Relaxed structures: NbWTe4

Sheets with different numbers of (100) layers were taken from layered NbWTe4, stacked as in the bulk. Indices refer to the conventional cell of the ordered crystal (Cm). On the hexagonal axes of the simpler crystal in which Nb and W aren't told apart, (100) is of the type {0001}. Each sheet stands free in vacuum, and its atoms and in-plane lattice relaxed.

NbWTe4 (Cm), relaxed in r2SCAN+D3(BJ) (VASP):
{"group": "Cm", "cell": {"a": 13.922, "b": 3.622, "c": 6.255, "beta": 98.76}, "sites": [["Nb", "2a", 0.4991, 0, 0.4831], ["Te", "2a", 0.125, 0.5, 0.8784], ["Te", "2a", 0.1345, 0, 0.3765], ["Te", "2a", 0.3633, 0.5, 0.2842], ["Te", "2a", 0.3729, 0, 0.7934], ["W", "2a", 0.4991, 0.5, 0.0158]]}

A sheet of NbWTe4 (Cm), 1 layer, relaxed in r2SCAN+D3(BJ) (VASP):
6
Lattice="6.2338 0 0 0 3.5944 0 0 0 16.7644" pbc="T T F"
Te 4.174 0 6.48
Te 1.021 1.797 6.633
W 6.117 0 8.381
Nb 3.234 1.797 8.381
Te 1.021 1.797 10.13
Te 4.174 0 10.283

A sheet of NbWTe4 (Cm), 2 layers, relaxed in r2SCAN+D3(BJ) (VASP):
12
Lattice="6.2371 0 0 0 3.6038 0 0 0 23.6117" pbc="T T F"
Te 4.192 0 6.441
Te 1.027 1.802 6.596
Nb 3.242 1.802 8.341
W 6.132 0 8.35
Te 1.036 1.802 10.078
Te 4.18 0 10.222
Te 3.103 1.802 13.39
Te 6.197 0 13.53
Nb 2.165 0 15.267
W 5.056 1.802 15.258
Te 6.187 0 17.014
Te 3.114 1.802 17.169
